Relaxed structures: YScTi2O7

The amount of N in YScTi2O7 was varied, by putting it in place of one O atom (site 3 of 4) in cells of 33, 22 and 11 atoms. In each cell the atoms and the lattice relaxed.

YScTi2O7 (C2), relaxed in r2SCAN (VASP):
{"group": "C2", "cell": {"a": 6.554, "b": 9.13, "c": 5.197, "beta": 100.29}, "sites": [["O", "2b", 0, 0.9777, 0.5], ["O", "4c", 0.072, 0.501, 0.2737], ["O", "4c", 0.2151, 0.1702, 0.2101], ["O", "4c", 0.2465, 0.8357, 0.1975], ["Sc", "2a", 0, 0.3143, 0], ["Ti", "4c", 0.2493, 0.5, 0.6003], ["Y", "2a", 0, 0.6941, 0]]}

N substituting for O (site 3 of 4) in YScTi2O7 (C2), 4.76% N, spin-polarized, relaxed in r2SCAN (VASP):
{"group": "C2", "cell": {"a": 13.241, "b": 9.075, "c": 7.658, "beta": 92.46}, "sites": [["N", "2a", 0, 0.8113, 0], ["O", "4c", 0.0013, 0.5048, 0.7149], ["O", "4c", 0.0159, 0.169, 0.7316], ["O", "4c", 0.0699, 0.8352, 0.3672], ["O", "4c", 0.1002, 0.3343, 0.9735], ["O", "4c", 0.1509, 0.6676, 0.6025], ["O", "4c", 0.1648, 0.0037, 0.6214], ["O", "4c", 0.1669, 0.3108, 0.3341], ["O", "4c", 0.1677, 0.0056, 0.0507], ["O", "4c", 0.1823, 0.6637, 0.0702], ["O", "4c", 0.2321, 0.3348, 0.6937], ["Sc", "2b", 0, 0.6479, 0.5], ["Sc", "4c", 0.1656, 0.1465, 0.8339], ["Ti", "4c", 0.0514, 0.3337, 0.1997], ["Ti", "4c", 0.1214, 0.8329, 0.1412], ["Ti", "4c", 0.2162, 0.8335, 0.5323], ["Y", "2b", 0, 0.0293, 0.5], ["Y", "4c", 0.1656, 0.5295, 0.8342]]}

N substituting for O (site 3 of 4) in YScTi2O7 (C2), 4.76% N, spin-polarized, relaxed in PBEsol (VASP):
{"group": "C2", "cell": {"a": 13.166, "b": 9.032, "c": 7.632, "beta": 92.7}, "sites": [["N", "2a", 0, 0.8121, 0], ["O", "4c", 0.0018, 0.5053, 0.7145], ["O", "4c", 0.0157, 0.1683, 0.7311], ["O", "4c", 0.0698, 0.8349, 0.3678], ["O", "4c", 0.0998, 0.3342, 0.972], ["O", "4c", 0.1512, 0.6671, 0.6028], ["O", "4c", 0.1645, 0.0043, 0.6213], ["O", "4c", 0.1669, 0.3124, 0.3331], ["O", "4c", 0.1675, 0.006, 0.0499], ["O", "4c", 0.1819, 0.6629, 0.07], ["O", "4c", 0.2319, 0.3346, 0.6942], ["Sc", "2b", 0, 0.648, 0.5], ["Sc", "4c", 0.1656, 0.1464, 0.8335], ["Ti", "4c", 0.0505, 0.3339, 0.1986], ["Ti", "4c", 0.1213, 0.8327, 0.1414], ["Ti", "4c", 0.2159, 0.8336, 0.5318], ["Y", "2b", 0, 0.0286, 0.5], ["Y", "4c", 0.1657, 0.529, 0.834]]}

N substituting for O (site 3 of 4) in YScTi2O7 (C2), 7.14% N, spin-polarized, relaxed in r2SCAN (VASP):
{"group": "C2", "cell": {"a": 11.223, "b": 9.162, "c": 6.584, "beta": 113.92}, "sites": [["N", "2a", 0, 0.2205, 0], ["O", "2b", 0, 0.7302, 0.5], ["O", "4c", 0.1118, 0.7502, 0.1836], ["O", "4c", 0.1138, 0.252, 0.6925], ["O", "4c", 0.1464, 0.9191, 0.861], ["O", "4c", 0.1474, 0.4198, 0.3646], ["O", "4c", 0.153, 0.5871, 0.8959], ["O", "4c", 0.156, 0.088, 0.4074], ["Sc", "4c", 0.2475, 0.564, 0.2468], ["Ti", "4c", 0.0514, 0.7499, 0.7993], ["Ti", "4c", 0.0529, 0.2504, 0.3102], ["Y", "4c", 0.2465, 0.9441, 0.2483]]}

N substituting for O (site 3 of 4) in YScTi2O7 (C2), 7.14% N, spin-polarized, relaxed in PBEsol (VASP):
{"group": "C2", "cell": {"a": 11.192, "b": 9.127, "c": 6.531, "beta": 113.84}, "sites": [["N", "2a", 0, 0.2218, 0], ["O", "2b", 0, 0.7321, 0.5], ["O", "4c", 0.1121, 0.7499, 0.1825], ["O", "4c", 0.1143, 0.2518, 0.694], ["O", "4c", 0.1469, 0.9196, 0.8619], ["O", "4c", 0.1478, 0.4202, 0.3646], ["O", "4c", 0.1531, 0.5866, 0.8949], ["O", "4c", 0.1557, 0.0873, 0.4073], ["Sc", "4c", 0.2474, 0.5638, 0.2462], ["Ti", "4c", 0.0518, 0.75, 0.8012], ["Ti", "4c", 0.0529, 0.2504, 0.31], ["Y", "4c", 0.2463, 0.9435, 0.2484]]}

N substituting for O (site 3 of 4) in YScTi2O7 (C2), 14.3% N, spin-polarized, relaxed in r2SCAN (VASP):
11
Lattice="-1.0829 0 5.1521 3.3032 -4.6027 -0.0203 3.3032 4.6027 -0.0203" pbc="T T T"
Sc 3.303 -1.714 -0.02
Y 3.303 1.784 -0.02
O 1.436 -1.479 0.94
O 1.212 1.552 1.031
O 3.521 0.011 1.395
Ti 1.259 0.002 2.004
N 2.762 4.362 2.556
Ti 4.264 0.002 3.107
O 2.002 0.011 3.716
O 4.312 1.552 4.08
O 4.087 -1.479 4.171

N substituting for O (site 3 of 4) in YScTi2O7 (C2), 14.3% N, spin-polarized, relaxed in PBEsol (VASP):
11
Lattice="-1.0742 0 5.1429 3.2726 -4.5878 -0.0211 3.2726 4.5878 -0.0211" pbc="T T T"
Sc 3.273 -1.712 -0.021
Y 3.273 1.773 -0.021
O 1.421 -1.481 0.941
O 1.203 1.552 1.025
O 3.497 0.008 1.387
Ti 1.245 0.002 1.998
N 2.736 4.365 2.55
Ti 4.226 0.002 3.103
O 1.974 0.008 3.714
O 4.268 1.552 4.076
O 4.05 -1.481 4.16
